Crystal record: Ti2Co3Cu2 (R3m)

Ti2Co3Cu2 was derived from Ti2Co3Al2 (R3m; itself made from Al by substitution) by replacing Al by Cu.

Method
We optimised the atoms and lattice with plane-wave r2SCAN, keeping the symmetry. For comparison we relaxed it with PBEsol and the machine-learned potential SevenNet-l3i5.

Computing times, on virtual CPUs of a shared AMD EPYC server
Method | k-points | One run
r2SCAN | 15×15×15 | 3.6 min on 6 CPUs
PBEsol | 15×15×15 | 2.7 min on 6 CPUs
r2SCAN (second run) | 15×15×15 | 4.6 min on 2 CPUs
SevenNet-l3i5 | n/a | under 1 s on 1 CPU
One run is the wall time to compute the 7-atom cell from scratch, at fixed geometry with those k-points, plus any analysis of its bands, orbitals and charges, which differs between methods.

A machine-learned potential finds that this structure, once disturbed, distorts and gains at least 224 meV per atom. r2SCAN tends to overstate a metal's moments. The spins were started parallel, and another order may lie lower.

Structure
data_Ti2Co3Cu2
_symmetry_space_group_name_H-M 'R3m'
_symmetry_Int_Tables_number 160
_cell_length_a 2.639
_cell_length_b 2.639
_cell_length_c 44.171
_cell_angle_alpha 90
_cell_angle_beta 90
_cell_angle_gamma 120
loop_
_atom_site_label
_atom_site_fract_x
_atom_site_fract_y
_atom_site_fract_z
Cu1 0 0 0.146
Cu2 0 0 0.5717
Ti1 0 0 0.9978
Ti2 0 0 0.4282
Co1 0 0 0.7125
Co2 0 0 0.8593
Co3 0 0 0.2845

Stability
At 0 K, SevenNet-l3i5 finds no imaginary vibration at the zone centre. In r2SCAN it is unstable against its elements.

Properties
Formation energy (eV/atom): r2SCAN gives 0.160, PBEsol gives 0.118, SevenNet-l3i5 gives 0.035
Spin moment per atom (μB): r2SCAN gives 0.71, PBEsol gives 0.26
Volume per atom (Å³): r2SCAN gives 12.69, PBEsol gives 12.03, SevenNet-l3i5 gives 12.61
Bulk modulus (GPa): SevenNet-l3i5 gives 171

It has no band gap in r2SCAN, and the states at the Fermi level are mainly Ti d and Co d. The force field EAM disagrees on the bulk modulus, giving 122 GPa.